Relaxed structures: Nb3Pd

One point defect at a time was put into Nb3Pd: Nb vacancy; Pd vacancy; H interstitial. The perfect cell has 32 atoms. Its lattice was held, and the atoms relaxed.

A neutral Nb vacancy in Nb3Pd (Pm-3n), 32-atom cell, relaxed in r2SCAN:
{"group": "I-4m2", "cell": {"a": 10.349, "c": 10.349}, "sites": [["Nb", "2a", 0, 0, 0], ["Nb", "2b", 0, 0, 0.5], ["Nb", "2c", 0, 0.5, 0.25], ["Nb", "4e", 0, 0, 0.2502], ["Nb", "4f", 0, 0.5, 0.5087], ["Nb", "16j", 0.1246, 0.2532, 0.6266], ["Nb", "16j", 0.1256, 0.2553, 0.1245], ["Pd", "8i", 0, 0.2446, 0.8737], ["Pd", "8i", 0, 0.245, 0.3744]]}

A neutral Nb vacancy in Nb3Pd (Pm-3n), 32-atom cell, relaxed in PBEsol:
{"group": "I-4m2", "cell": {"a": 10.265, "c": 10.265}, "sites": [["Nb", "2a", 0, 0, 0], ["Nb", "2b", 0, 0, 0.5], ["Nb", "2c", 0, 0.5, 0.25], ["Nb", "4e", 0, 0, 0.2502], ["Nb", "4f", 0, 0.5, 0.51], ["Nb", "16j", 0.1247, 0.2531, 0.6267], ["Nb", "16j", 0.1255, 0.255, 0.1248], ["Pd", "8i", 0, 0.2451, 0.8739], ["Pd", "8i", 0, 0.2454, 0.375]]}

A neutral Pd vacancy in Nb3Pd (Pm-3n), 32-atom cell, relaxed in r2SCAN:
{"group": "Im-3", "cell": {"a": 10.349}, "sites": [["Nb", "24g", 0, 0.1258, 0.2448], ["Nb", "24g", 0, 0.3753, 0.253], ["Pd", "6b", 0, 0, 0.5], ["Pd", "8c", 0.25, 0.25, 0.25]]}

A neutral Pd vacancy in Nb3Pd (Pm-3n), 32-atom cell, relaxed in PBEsol:
{"group": "Im-3", "cell": {"a": 10.265}, "sites": [["Nb", "24g", 0, 0.1257, 0.2452], ["Nb", "24g", 0, 0.3751, 0.253], ["Pd", "6b", 0, 0, 0.5], ["Pd", "8c", 0.25, 0.25, 0.25]]}

A neutral H interstitial in Nb3Pd (Pm-3n), 32-atom cell, relaxed in r2SCAN:
{"group": "R3", "cell": {"a": 14.636, "c": 8.962}, "sites": [["H", "3a", 0, 0, 0.6962], ["Nb", "9b", 0.0003, 0.6254, 0.7497], ["Nb", "9b", 0.0004, 0.375, 0.2509], ["Nb", "9b", 0.0412, 0.2078, 0.0827], ["Nb", "9b", 0.0421, 0.8315, 0.5852], ["Nb", "9b", 0.1255, 0.0007, 0.7511], ["Nb", "9b", 0.128, 0.1278, 0.2495], ["Nb", "9b", 0.1666, 0.7097, 0.5837], ["Nb", "9b", 0.1674, 0.4585, 0.0857], ["Pd", "3a", 0, 0, 0.0087], ["Pd", "3a", 0, 0, 0.4825], ["Pd", "9b", 0.0002, 0.4993, 0.5023], ["Pd", "9b", 0.0011, 0.4999, 0.9995]]}

A neutral H interstitial in Nb3Pd (Pm-3n), 32-atom cell, relaxed in PBEsol:
{"group": "R3", "cell": {"a": 14.516, "c": 8.889}, "sites": [["H", "3a", 0, 0, 0.6953], ["Nb", "9b", 0.0001, 0.6251, 0.7499], ["Nb", "9b", 0.0004, 0.3749, 0.2509], ["Nb", "9b", 0.0411, 0.2078, 0.0831], ["Nb", "9b", 0.0421, 0.8318, 0.585], ["Nb", "9b", 0.1261, 0.0005, 0.7516], ["Nb", "9b", 0.1277, 0.1275, 0.2493], ["Nb", "9b", 0.1666, 0.7095, 0.5837], ["Nb", "9b", 0.1673, 0.4586, 0.0854], ["Pd", "3a", 0, 0, 0.0074], ["Pd", "3a", 0, 0, 0.4838], ["Pd", "9b", 0, 0.4995, 0.5021], ["Pd", "9b", 0.0009, 0.5001, 0.9997]]}
